Relaxed structures: LaRuSn

The outermost plane of La on both faces of a (001) film of LaRuSn was replaced by Y, Ce or Lu. The film has 12 atoms in its cell. They relaxed, at the in-plane lattice that an earlier step gave it.

A (001) film of LaRuSn, about 10 Å thick (on the ordered crystal's own axes), relaxed in PBEsol:
12
Lattice="4.8032 0 0 -2.4016 5.8413 0 0 0 21.2122" pbc="T T F"
La 2.402 3.162 6.535
Sn 0 5.663 7.056
Ru 0 0.962 7.494
Ru 2.402 2.069 8.666
Sn 0 3.223 9.05
La 2.402 5.595 9.615
La 2.402 2.285 11.597
Sn 0 4.657 12.162
Ru 2.402 5.811 12.546
Ru 2.402 1.077 13.718
Sn 0 2.217 14.156
La 2.402 4.718 14.677

A (001) film of LaRuSn, about 10 Å thick (on the ordered crystal's own axes), with Y for the outermost La, relaxed in PBEsol:
12
Lattice="4.8032 0 0 -2.4016 5.8413 0 0 0 21.1423" pbc="T T F"
Y 2.402 3.366 6.683
Sn 0 5.809 7.003
Ru 0 1.021 7.441
Ru 2.402 2.106 8.794
Sn 0 3.267 8.979
La 2.402 5.668 9.619
La 2.402 2.212 11.523
Sn 0 4.613 12.163
Ru 2.402 5.774 12.348
Ru 2.402 1.017 13.701
Sn 0 2.071 14.14
Y 2.402 4.514 14.459

A (001) film of LaRuSn, about 10 Å thick (on the ordered crystal's own axes), with Ce for the outermost La, relaxed in PBEsol:
12
Lattice="4.8032 0 0 -2.4016 5.8413 0 0 0 21.1423" pbc="T T F"
Ce 2.402 3.223 6.589
Sn 0 5.494 6.874
Ru 0 0.788 7.456
Ru 2.402 1.995 8.429
Sn 0 3.124 9.039
La 2.402 5.497 9.56
La 2.402 2.383 11.582
Sn 0 4.756 12.103
Ru 0 0.044 12.713
Ru 2.402 1.251 13.686
Sn 0 2.386 14.268
Ce 2.402 4.657 14.553

A (001) film of LaRuSn, about 10 Å thick (on the ordered crystal's own axes), with Lu for the outermost La, relaxed in PBEsol:
12
Lattice="4.8032 0 0 -2.4016 5.8413 0 0 0 21.1423" pbc="T T F"
Lu 2.402 3.874 6.818
Sn 2.402 0.129 6.972
Ru 0 0.961 7.513
Ru 2.402 2.201 8.743
Sn 0 3.33 8.965
La 2.402 5.707 9.742
La 2.402 2.173 11.4
Sn 0 4.55 12.178
Ru 2.402 5.679 12.399
Ru 2.402 1.077 13.629
Sn 0 1.91 14.171
Lu 2.402 4.006 14.325
